Relaxed structures: Sc2InS

Superlattices of Sc2InS and Sc2GaS were built with (0001) interfaces. Each has n planes of In and then n of Ga, and n was varied. Indices refer to the conventional cell of the ordered crystal (P63/mmc). Each stands free: its atoms and lattice relaxed, so the two kinds of layer share one in-plane lattice. The two pure crystals are given unstrained, in the same structure.

Sc4InGaS2 (P-6m2), 1 + 1 superlattice, relaxed in PBEsol (Quantum ESPRESSO):
{"group": "P-6m2", "cell": {"a": 3.51, "c": 14.628}, "sites": [["Ga", "1a", 0, 0, 0], ["In", "1d", "1/3", "2/3", 0.5], ["S", "2i", "2/3", "1/3", 0.2417], ["Sc", "2g", 0, 0, 0.3427], ["Sc", "2h", "1/3", "2/3", 0.1398]]}

Sc4InGaS2 (P-3m1), 2 + 2 superlattice, relaxed in PBEsol (Quantum ESPRESSO):
{"group": "P-3m1", "cell": {"a": 3.51, "c": 29.254}, "sites": [["Ga", "2d", "1/3", "2/3", 0.879], ["In", "2d", "1/3", "2/3", 0.371], ["S", "1a", 0, 0, 0], ["S", "1b", 0, 0, 0.5], ["S", "2c", 0, 0, 0.2417], ["Sc", "2d", "1/3", "2/3", 0.0514], ["Sc", "2d", "1/3", "2/3", 0.1907], ["Sc", "2d", "1/3", "2/3", 0.5501], ["Sc", "2d", "1/3", "2/3", 0.7078]]}

Sc2GaS (P63/mmc), unstable to distortion according to a learned potential, relaxed in r2SCAN (VASP):
{"group": "P6_3/mmc", "cell": {"a": 3.562, "c": 14.162}, "sites": [["Ga", "2c", "1/3", "2/3", 0.25], ["S", "2a", 0, 0, 0], ["Sc", "4f", "1/3", "2/3", 0.6093]]}

Sc2GaS (P63/mmc), unstable to distortion according to a learned potential, relaxed in PBEsol (Quantum ESPRESSO):
{"group": "P6_3/mmc", "cell": {"a": 3.493, "c": 14.204}, "sites": [["Ga", "2c", "1/3", "2/3", 0.25], ["S", "2a", 0, 0, 0], ["Sc", "4f", "1/3", "2/3", 0.6062]]}
